Cu2CdSiO3Se (Cm)

This crystal was derived from Cu2CdSiS3Se (Cm) by replacing S by O.

How was it computed?
r2SCAN: meta-GGA DFT (our DFT code), gave the structure
PBEsol: plane-wave DFT (our DFT code), relaxed for itself

Computing times, on virtual CPUs of a shared AMD EPYC server
Method | k-points | One run
r2SCAN (our DFT code) | 7×7×7 | 2.1 min on 1 CPU
r2SCAN (GPAW) | 7×7×7 | not given
PBEsol (our DFT code) | 7×7×7 | 82 s on 1 CPU
r2SCAN+rVV10 (VASP) | 7×7×7 | not given
HSE06 (our DFT code) | 7×7×7 | 80 s on 6 CPUs
One run is the wall time to compute the 8-atom cell from scratch, at fixed geometry with those k-points, plus any analysis of its bands, orbitals and charges, which differs between methods.

The density of states is a broadened average over interpolated bands, and can be 20% or more from the value at the Fermi level itself.

What does the calculation predict?
Property | r2SCAN | PBEsol
Formation energy (eV/atom) | −1.222 | −1.090
Volume per atom (Å³) | 13.94 | 13.70
Bulk modulus (GPa) | n/a | 107
Density of states at E_F (states/eV per atom) | 0.13 | 0.17
Shear modulus (GPa) | n/a | 29
Debye temperature from elasticity (K) | n/a | 307
Highest phonon at Γ (cm⁻¹) | n/a | 870

It has no band gap in r2SCAN, and the states at the Fermi level are mainly Cu d. BLYP+U in the program VASP has no result, as its relaxation didn't settle in 14 steps.

What is known of its stability?
At 0 K, PBEsol finds no imaginary vibration at the zone centre.

Where are the atoms?
The crystal is monoclinic (Cm). Its primitive cell in POSCAR format:
Cu2CdSiO3Se
1.0
3.5197 -3.5404 0.088
3.5197 3.5404 0.088
-3.3462 0 4.3925
Si O Cu Se Cd
1 3 2 1 1
Direct
0.9482 0.9482 0.462
0.8562 0.8562 0.6756
0.0626 0.6823 0.2603
0.6823 0.0626 0.2603
0.8443 0.2321 0.0184
0.2321 0.8443 0.0184
0.3506 0.3506 0.7955
0.4651 0.4651 0.4169